Relaxed structures: MgY4Se7

A uniaxial stress strained MgY4Se7 along [010]. Positive strain is tensile. Indices refer to the conventional cell of the ordered crystal (Cm). The atoms and the rest of the lattice relaxed, so that the only stress is the imposed one.

MgY4Se7 (Cm), +1% uniaxial strain along [010], relaxed in PBEsol:
{"group": "Cm", "cell": {"a": 12.963, "b": 3.959, "c": 11.842, "beta": 105.37}, "sites": [["Mg", "2a", 0.38, 0.5, 0.5812], ["Se", "2a", 0.0374, 0, 0.7779], ["Se", "2a", 0.1666, 0.5, 0.0597], ["Se", "2a", 0.2368, 0.5, 0.3645], ["Se", "2a", 0.2653, 0, 0.6567], ["Se", "2a", 0.3429, 0, 0.9607], ["Se", "2a", 0.4669, 0.5, 0.2181], ["Se", "2a", 0.4756, 0, 0.4845], ["Y", "2a", 0.0061, 0, 0.9993], ["Y", "2a", 0.11, 0, 0.4383], ["Y", "2a", 0.1998, 0.5, 0.8109], ["Y", "2a", 0.3142, 0, 0.2159]]}

MgY4Se7 (Cm), +1% uniaxial strain along [010], relaxed in r2SCAN (doubtful: this method may have relaxed the cell to another structure than the given one):
{"group": "Cm", "cell": {"a": 13.123, "b": 4.001, "c": 12.009, "beta": 105.25}, "sites": [["Mg", "2a", 0.3876, 0.5, 0.5833], ["Se", "2a", 0.0089, 0.5, 0.5228], ["Se", "2a", 0.0333, 0, 0.7837], ["Se", "2a", 0.1561, 0.5, 0.0557], ["Se", "2a", 0.2468, 0.5, 0.3654], ["Se", "2a", 0.2708, 0, 0.652], ["Se", "2a", 0.3349, 0, 0.953], ["Se", "2a", 0.4608, 0.5, 0.2224], ["Y", "2a", 0.1172, 0, 0.438], ["Y", "2a", 0.1877, 0.5, 0.7929], ["Y", "2a", 0.3021, 0, 0.1979], ["Y", "2a", 0.4955, 0.5, 0.0006]]}

MgY4Se7 (Cm), +2% uniaxial strain along [010], relaxed in PBEsol:
{"group": "Cm", "cell": {"a": 12.925, "b": 3.998, "c": 11.815, "beta": 105.39}, "sites": [["Mg", "2a", 0.3797, 0.5, 0.5806], ["Se", "2a", 0.0375, 0, 0.7776], ["Se", "2a", 0.1662, 0.5, 0.0594], ["Se", "2a", 0.2364, 0.5, 0.3645], ["Se", "2a", 0.2659, 0, 0.6572], ["Se", "2a", 0.343, 0, 0.961], ["Se", "2a", 0.4664, 0.5, 0.2182], ["Se", "2a", 0.4759, 0, 0.4843], ["Y", "2a", 0.0061, 0, 0.9993], ["Y", "2a", 0.1102, 0, 0.4387], ["Y", "2a", 0.1997, 0.5, 0.811], ["Y", "2a", 0.3145, 0, 0.216]]}

MgY4Se7 (Cm), +2% uniaxial strain along [010], relaxed in r2SCAN (doubtful: the cells may differ in a second way, such as a distortion that only some of them made, so their differences needn't come from the stated change):
{"group": "Cm", "cell": {"a": 13.082, "b": 4.04, "c": 11.97, "beta": 105.09}, "sites": [["Mg", "2a", 0.3839, 0.5, 0.582], ["Se", "2a", 0.0359, 0, 0.7809], ["Se", "2a", 0.1607, 0.5, 0.0568], ["Se", "2a", 0.242, 0.5, 0.3657], ["Se", "2a", 0.2672, 0, 0.6538], ["Se", "2a", 0.3401, 0, 0.9567], ["Se", "2a", 0.4631, 0.5, 0.2201], ["Se", "2a", 0.4919, 0, 0.5029], ["Y", "2a", 0.001, 0, 0.0001], ["Y", "2a", 0.1132, 0, 0.4382], ["Y", "2a", 0.194, 0.5, 0.804], ["Y", "2a", 0.3088, 0, 0.2066]]}

MgY4Se7 (Cm), +3% uniaxial strain along [010], relaxed in PBEsol:
{"group": "Cm", "cell": {"a": 12.889, "b": 4.037, "c": 11.789, "beta": 105.41}, "sites": [["Mg", "2a", 0.3794, 0.5, 0.5801], ["Se", "2a", 0.0377, 0, 0.7772], ["Se", "2a", 0.1659, 0.5, 0.0591], ["Se", "2a", 0.236, 0.5, 0.3644], ["Se", "2a", 0.2665, 0, 0.6576], ["Se", "2a", 0.3432, 0, 0.9613], ["Se", "2a", 0.466, 0.5, 0.2183], ["Se", "2a", 0.4762, 0, 0.4841], ["Y", "2a", 0.0062, 0, 0.9993], ["Y", "2a", 0.1104, 0, 0.439], ["Y", "2a", 0.1995, 0.5, 0.811], ["Y", "2a", 0.3149, 0, 0.2162]]}

MgY4Se7 (Cm), +3% uniaxial strain along [010], relaxed in r2SCAN (doubtful: the cells may differ in a second way, such as a distortion that only some of them made, so their differences needn't come from the stated change):
{"group": "Cm", "cell": {"a": 13.058, "b": 4.08, "c": 11.935, "beta": 105.22}, "sites": [["Mg", "2a", 0.3824, 0.5, 0.5811], ["Se", "2a", 0.0366, 0, 0.7795], ["Se", "2a", 0.1619, 0.5, 0.0573], ["Se", "2a", 0.2401, 0.5, 0.366], ["Se", "2a", 0.2668, 0, 0.6547], ["Se", "2a", 0.3417, 0, 0.9582], ["Se", "2a", 0.4637, 0.5, 0.2194], ["Se", "2a", 0.4867, 0, 0.4962], ["Y", "2a", 0.0027, 0, 0.9998], ["Y", "2a", 0.1122, 0, 0.4386], ["Y", "2a", 0.1954, 0.5, 0.8067], ["Y", "2a", 0.3115, 0, 0.2102]]}

MgY4Se7 (Cm), +3% uniaxial strain along [010], other dimensions held, relaxed in PBEsol:
{"group": "Cm", "cell": {"a": 13.001, "b": 4.037, "c": 11.87, "beta": 105.36}, "sites": [["Mg", "2a", 0.38, 0.5, 0.5808], ["Se", "2a", 0.0385, 0, 0.7783], ["Se", "2a", 0.1657, 0.5, 0.059], ["Se", "2a", 0.2365, 0.5, 0.365], ["Se", "2a", 0.2651, 0, 0.6566], ["Se", "2a", 0.3436, 0, 0.9611], ["Se", "2a", 0.4654, 0.5, 0.218], ["Se", "2a", 0.4763, 0, 0.4835], ["Y", "2a", 0.0062, 0, 0.9996], ["Y", "2a", 0.11, 0, 0.4381], ["Y", "2a", 0.1998, 0.5, 0.8117], ["Y", "2a", 0.3148, 0, 0.216]]}

MgY4Se7 (Cm), +3% uniaxial strain along [010], other dimensions held, relaxed in r2SCAN (doubtful: this method may have relaxed the cell to another structure than the given one):
{"group": "Cm", "cell": {"a": 13.153, "b": 4.08, "c": 12.038, "beta": 105.16}, "sites": [["Mg", "2a", 0.3879, 0.5, 0.5832], ["Se", "2a", 0.0129, 0.5, 0.5262], ["Se", "2a", 0.0335, 0, 0.7842], ["Se", "2a", 0.1547, 0.5, 0.0548], ["Se", "2a", 0.2469, 0.5, 0.3657], ["Se", "2a", 0.2713, 0, 0.652], ["Se", "2a", 0.3352, 0, 0.9533], ["Se", "2a", 0.4594, 0.5, 0.223], ["Y", "2a", 0.1183, 0, 0.4386], ["Y", "2a", 0.1853, 0.5, 0.7906], ["Y", "2a", 0.3015, 0, 0.1952], ["Y", "2a", 0.4946, 0.5, 0.001]]}
